Relaxed structures: PdSe

Hydrostatic pressure was applied to PdSe. The atoms and the lattice relaxed at each pressure.

PdSe (P42/mmc), relaxed in PBEsol (our DFT code):
{"group": "P4_2/mmc", "cell": {"a": 3.654, "c": 6.405}, "sites": [["Pd", "2c", 0, 0.5, 0], ["Se", "2e", 0, 0, 0.25]]}

PdSe (P42/mmc), relaxed in vdW-DF3-opt1 (Quantum ESPRESSO):
{"group": "P4_2/mmc", "cell": {"a": 3.651, "c": 6.502}, "sites": [["Pd", "2c", 0, 0.5, 0], ["Se", "2e", 0, 0, 0.25]]}

PdSe (P42/mmc), relaxed in vdW-DF2 (SIESTA):
{"group": "P4_2/mmc", "cell": {"a": 3.83, "c": 6.881}, "sites": [["Pd", "2c", 0, 0.5, 0], ["Se", "2e", 0, 0, 0.25]]}

PdSe (P42/mmc), at 1.5 GPa, relaxed in PBEsol (our DFT code):
{"group": "P4_2/mmc", "cell": {"a": 3.615, "c": 6.427}, "sites": [["Pd", "2c", 0, 0.5, 0], ["Se", "2e", 0, 0, 0.25]]}

PdSe (P42/mmc), at 1.5 GPa, relaxed in LDA (Quantum ESPRESSO):
{"group": "P4_2/mmc", "cell": {"a": 3.572, "c": 6.424}, "sites": [["Pd", "2c", 0, 0.5, 0], ["Se", "2e", 0, 0, 0.25]]}

PdSe (P42/mmc), at 1.5 GPa, relaxed in vdW-DF3-opt1 (Quantum ESPRESSO):
{"group": "P4_2/mmc", "cell": {"a": 3.614, "c": 6.517}, "sites": [["Pd", "2c", 0, 0.5, 0], ["Se", "2e", 0, 0, 0.25]]}

PdSe (P42/mmc), at 1.5 GPa, relaxed in r2SCAN (VASP):
{"group": "P4_2/mmc", "cell": {"a": 3.64, "c": 6.488}, "sites": [["Pd", "2c", 0, 0.5, 0], ["Se", "2e", 0, 0, 0.25]]}

PdSe (P42/mmc), at 1.5 GPa, relaxed in HSE06 (our DFT code):
{"group": "P4_2/mmc", "cell": {"a": 3.677, "c": 6.362}, "sites": [["Pd", "2c", 0, 0.5, 0], ["Se", "2e", 0, 0, 0.25]]}

PdSe (P42/mmc), at 1.5 GPa, relaxed in vdW-DF2 (SIESTA):
{"group": "P4_2/mmc", "cell": {"a": 3.781, "c": 6.877}, "sites": [["Pd", "2c", 0, 0.5, 0], ["Se", "2e", 0, 0, 0.25]]}

PdSe (P42/mmc), at 3 GPa, relaxed in PBEsol (our DFT code):
{"group": "P4_2/mmc", "cell": {"a": 3.581, "c": 6.443}, "sites": [["Pd", "2c", 0, 0.5, 0], ["Se", "2e", 0, 0, 0.25]]}

PdSe (P42/mmc), at 3 GPa, relaxed in LDA (Quantum ESPRESSO):
{"group": "P4_2/mmc", "cell": {"a": 3.538, "c": 6.445}, "sites": [["Pd", "2c", 0, 0.5, 0], ["Se", "2e", 0, 0, 0.25]]}

PdSe (P42/mmc), at 3 GPa, relaxed in vdW-DF3-opt1 (Quantum ESPRESSO):
{"group": "P4_2/mmc", "cell": {"a": 3.578, "c": 6.537}, "sites": [["Pd", "2c", 0, 0.5, 0], ["Se", "2e", 0, 0, 0.25]]}

PdSe (P42/mmc), at 3 GPa, relaxed in r2SCAN (VASP):
{"group": "P4_2/mmc", "cell": {"a": 3.609, "c": 6.496}, "sites": [["Pd", "2c", 0, 0.5, 0], ["Se", "2e", 0, 0, 0.25]]}

PdSe (P42/mmc), at 3 GPa, relaxed in HSE06 (our DFT code):
{"group": "P4_2/mmc", "cell": {"a": 3.644, "c": 6.371}, "sites": [["Pd", "2c", 0, 0.5, 0], ["Se", "2e", 0, 0, 0.25]]}

PdSe (P42/mmc), at 3 GPa, relaxed in vdW-DF2 (SIESTA):
{"group": "P4_2/mmc", "cell": {"a": 3.738, "c": 6.878}, "sites": [["Pd", "2c", 0, 0.5, 0], ["Se", "2e", 0, 0, 0.25]]}

PdSe (P42/mmc), at 6 GPa, relaxed in PBEsol (our DFT code):
{"group": "P4_2/mmc", "cell": {"a": 3.512, "c": 6.491}, "sites": [["Pd", "2c", 0, 0.5, 0], ["Se", "2e", 0, 0, 0.25]]}

PdSe (P42/mmc), at 6 GPa, relaxed in LDA (Quantum ESPRESSO):
{"group": "P4_2/mmc", "cell": {"a": 3.472, "c": 6.496}, "sites": [["Pd", "2c", 0, 0.5, 0], ["Se", "2e", 0, 0, 0.25]]}

PdSe (P42/mmc), at 6 GPa, relaxed in vdW-DF3-opt1 (Quantum ESPRESSO):
{"group": "P4_2/mmc", "cell": {"a": 3.506, "c": 6.588}, "sites": [["Pd", "2c", 0, 0.5, 0], ["Se", "2e", 0, 0, 0.25]]}

PdSe (P42/mmc), at 6 GPa, relaxed in r2SCAN (VASP):
{"group": "P4_2/mmc", "cell": {"a": 3.548, "c": 6.517}, "sites": [["Pd", "2c", 0, 0.5, 0], ["Se", "2e", 0, 0, 0.25]]}

PdSe (P42/mmc), at 6 GPa, relaxed in HSE06 (our DFT code):
{"group": "P4_2/mmc", "cell": {"a": 3.587, "c": 6.383}, "sites": [["Pd", "2c", 0, 0.5, 0], ["Se", "2e", 0, 0, 0.25]]}

PdSe (P42/mmc), at 6 GPa, relaxed in vdW-DF2 (SIESTA):
{"group": "P4_2/mmc", "cell": {"a": 3.655, "c": 6.894}, "sites": [["Pd", "2c", 0, 0.5, 0], ["Se", "2e", 0, 0, 0.25]]}
